Relaxed structures: CuSbSe2

In CuSbSe2, every Se atom was replaced by S or Te. Each began in the structure of CuSbSe2, and the atoms and the lattice relaxed within its symmetry.

CuSbSe2 (R3m), unstable to distortion according to a learned potential, relaxed in PBE (VASP):
{"group": "R3m", "cell": {"a": 4.16, "c": 21.459}, "sites": [["Cu", "3a", 0, 0, 0.5106], ["Sb", "3a", 0, 0, 0.9875], ["Se", "3a", 0, 0, 0.3936], ["Se", "3a", 0, 0, 0.8582]]}

CuSbS2 (R3m), unstable to distortion according to a learned potential, relaxed in PBE (VASP):
{"group": "R3m", "cell": {"a": 3.829, "c": 21.407}, "sites": [["Cu", "3a", 0, 0, 0.5052], ["S", "3a", 0, 0, 0.397], ["S", "3a", 0, 0, 0.8605], ["Sb", "3a", 0, 0, 0.9873]]}

CuSbTe2 (R3m), unstable to distortion according to a learned potential, relaxed in PBE (VASP):
{"group": "R3m", "cell": {"a": 4.417, "c": 23.132}, "sites": [["Cu", "3a", 0, 0, 0.5097], ["Sb", "3a", 0, 0, 0.9882], ["Te", "3a", 0, 0, 0.3941], ["Te", "3a", 0, 0, 0.8581]]}

CuSbS2 (R3m), held on the lattice of CuSbSe2, relaxed in PBE (VASP):
{"group": "R3m", "cell": {"a": 4.16, "c": 21.462}, "sites": [["Cu", "3a", 0, 0, 0.4688], ["S", "3a", 0, 0, 0.1373], ["S", "3a", 0, 0, 0.6279], ["Sb", "3a", 0, 0, 0.016]]}
